Cubic Cd4TeS3 from first principles

Cd4TeS3 was built from CdTe (Fm-3m) by replacing 75% of the Te by S in an ordered pattern.

Method
Structure relaxed by r2SCAN in the program VASP. Also run on that structure: PBE (VASP). Relaxed separately: PBEsol (GPAW) and the machine-learned potential PET-OMat-S.

Computing times, on virtual CPUs of a shared server
Method | k-points | One run
r2SCAN (VASP) | 6×6×6 | not given
PBEsol (GPAW) | 6×6×6 | 70 s on 2 CPUs
PBE (VASP) | 6×6×6 | not given
PET-OMat-S | n/a | under 1 s on 1 CPU
One run is the wall time to compute the 8-atom cell from scratch, at fixed geometry with those k-points, plus any analysis of its bands, orbitals and charges, which differs between methods.

A machine-learned potential finds that this structure, once disturbed, distorts and gains at least 179 meV per atom. The formation energy's elemental references include the S8 molecule. The density of states is a broadened average over interpolated bands, and can be 20% or more from the value at the Fermi level itself.

Properties
Method | Formation energy (eV/atom) | Volume per atom (Å³) | Bulk modulus (GPa) | Density of states within 0.4 eV of E_F (states/eV per atom)
r2SCAN | −0.550 | 22.46 | n/a | 0.08
PBEsol | −0.401 | 21.56 | n/a | 0.16
PET-OMat-S | −0.378 | 23.08 | 61 | n/a
PBE | n/a | n/a | n/a | 0.15

It has no band gap in r2SCAN, and the states at the Fermi level are mainly Cd s, S p and Te p.

Stability
At 0 K, PET-OMat-S finds it unstable, with imaginary vibration at the zone centre (down to 36i cm⁻¹).

Structure
The crystal is cubic (Pm-3m). Its primitive cell in POSCAR format:
Cd4TeS3
1.0
0 0 5.6428
-3.99 3.99 0
-3.99 -3.99 0
Cd S Te
4 3 1
Direct
0 0 0
0 0.5 0.5
0.5 0 0.5
0.5 0.5 0
0.5 0.5 0.5
0.5 0 0
0 0 0.5
0 0.5 0